Relaxed structures: SiC

Hydrostatic pressure was applied to SiC. The atoms and the lattice relaxed at each pressure.

SiC (P63mc), at 2.5 GPa, relaxed in LDA (ABINIT):
{"group": "P6_3mc", "cell": {"a": 3.045, "c": 9.969}, "sites": [["C", "2a", 0, 0, 0.1874], ["C", "2b", "1/3", "2/3", 0.4381], ["Si", "2a", 0, 0, 0.5], ["Si", "2b", "1/3", "2/3", 0.25]]}

SiC (P63mc), at 5 GPa, relaxed in LDA (ABINIT):
{"group": "P6_3mc", "cell": {"a": 3.035, "c": 9.934}, "sites": [["C", "2a", 0, 0, 0.1874], ["C", "2b", "1/3", "2/3", 0.4381], ["Si", "2a", 0, 0, 0.5], ["Si", "2b", "1/3", "2/3", 0.25]]}

SiC (P63mc), at 7.5 GPa, relaxed in LDA (ABINIT):
{"group": "P6_3mc", "cell": {"a": 3.025, "c": 9.901}, "sites": [["C", "2a", 0, 0, 0.1874], ["C", "2b", "1/3", "2/3", 0.4381], ["Si", "2a", 0, 0, 0.5], ["Si", "2b", "1/3", "2/3", 0.25]]}
